Relaxed structures: Co3Si2

In Co3Si2, every Co atom was replaced by Ni or Pt. Each began in the structure of Co3Si2, and the atoms and the lattice relaxed within its symmetry.

Co3Si2 (R-3m), spin-polarized, relaxed in optPBE-vdW (VASP):
{"group": "R-3m", "cell": {"a": 4.898, "c": 17.414}, "sites": [["Co", "18h", 0.0019, 0.501, 0.1049], ["Si", "6c", 0, 0, 0.1164], ["Si", "6c", 0, 0, 0.3328]]}

Co3Si2 (R-3m), spin-polarized, relaxed in r2SCAN+rVV10 (our DFT code):
{"group": "R-3m", "cell": {"a": 4.814, "c": 17.369}, "sites": [["Co", "18h", 0.0028, 0.5014, 0.1051], ["Si", "6c", 0, 0, 0.1176], ["Si", "6c", 0, 0, 0.3323]]}

Ni3Si2 (R-3m), relaxed in r2SCAN (our DFT code):
{"group": "R-3m", "cell": {"a": 4.814, "c": 17.907}, "sites": [["Ni", "18h", 0.0034, 0.5017, 0.1032], ["Si", "6c", 0, 0, 0.1225], ["Si", "6c", 0, 0, 0.3313]]}

Ni3Si2 (R-3m), relaxed in PBEsol (our DFT code):
{"group": "R-3m", "cell": {"a": 4.812, "c": 17.831}, "sites": [["Ni", "18h", 0.0034, 0.5017, 0.1036], ["Si", "6c", 0, 0, 0.1213], ["Si", "6c", 0, 0, 0.3314]]}

Ni3Si2 (R-3m), relaxed in optPBE-vdW (VASP):
{"group": "R-3m", "cell": {"a": 4.894, "c": 18.13}, "sites": [["Ni", "18h", 0.0033, 0.5016, 0.103], ["Si", "6c", 0, 0, 0.1219], ["Si", "6c", 0, 0, 0.3313]]}

Ni3Si2 (R-3m), relaxed in r2SCAN+rVV10 (our DFT code):
{"group": "R-3m", "cell": {"a": 4.804, "c": 17.849}, "sites": [["Ni", "18h", 0.0034, 0.5017, 0.1034], ["Si", "6c", 0, 0, 0.122], ["Si", "6c", 0, 0, 0.3313]]}

Pt3Si2 (R-3m), unstable to distortion according to a learned potential, relaxed in PBEsol (our DFT code):
{"group": "R-3m", "cell": {"a": 5.383, "c": 19.178}, "sites": [["Pt", "18h", 0.0015, 0.5008, 0.0987], ["Si", "6c", 0, 0, 0.1252], ["Si", "6c", 0, 0, 0.331]]}

Pt3Si2 (R-3m), unstable to distortion according to a learned potential, relaxed in optPBE-vdW (VASP):
{"group": "R-3m", "cell": {"a": 5.492, "c": 19.383}, "sites": [["Pt", "18h", 0.0015, 0.5008, 0.0979], ["Si", "6c", 0, 0, 0.1246], ["Si", "6c", 0, 0, 0.331]]}

Pt3Si2 (R-3m), unstable to distortion according to a learned potential, relaxed in r2SCAN+rVV10 (our DFT code):
{"group": "R-3m", "cell": {"a": 5.387, "c": 19.168}, "sites": [["Pt", "18h", 0.0012, 0.5006, 0.0984], ["Si", "6c", 0, 0, 0.1251], ["Si", "6c", 0, 0, 0.331]]}

Pt3Si2 (R-3m), unstable to distortion according to a learned potential, relaxed in HSE06 (our DFT code):
{"group": "R-3m", "cell": {"a": 5.388, "c": 19.206}, "sites": [["Pt", "18h", 0.0011, 0.5006, 0.0983], ["Si", "6c", 0, 0, 0.1263], ["Si", "6c", 0, 0, 0.3307]]}

Pt3Si2 (R-3m), held on the lattice of Co3Si2, relaxed in r2SCAN (our DFT code):
{"group": "R-3m", "cell": {"a": 4.823, "c": 17.434}, "sites": [["Pt", "18h", 0.0006, 0.5003, 0.8976], ["Si", "6c", 0, 0, 0.0676], ["Si", "6c", 0, 0, 0.333]]}

Pt3Si2 (R-3m), held on the lattice of Co3Si2, relaxed in PBEsol (our DFT code):
{"group": "R-3m", "cell": {"a": 4.824, "c": 17.168}, "sites": [["Pt", "18h", 0.0011, 0.5006, 0.8971], ["Si", "6c", 0, 0, 0.0678], ["Si", "6c", 0, 0, 0.3333]]}

Pt3Si2 (R-3m), held on the lattice of Co3Si2, relaxed in optPBE-vdW (VASP):
{"group": "R-3m", "cell": {"a": 4.898, "c": 17.415}, "sites": [["Pt", "18h", 0.001, 0.5005, 0.8975], ["Si", "6c", 0, 0, 0.0676], ["Si", "6c", 0, 0, 0.3332]]}

Pt3Si2 (R-3m), held on the lattice of Co3Si2, relaxed in r2SCAN+rVV10 (our DFT code):
{"group": "R-3m", "cell": {"a": 4.814, "c": 17.369}, "sites": [["Pt", "18h", 0.0007, 0.5004, 0.8974], ["Si", "6c", 0, 0, 0.0676], ["Si", "6c", 0, 0, 0.3331]]}
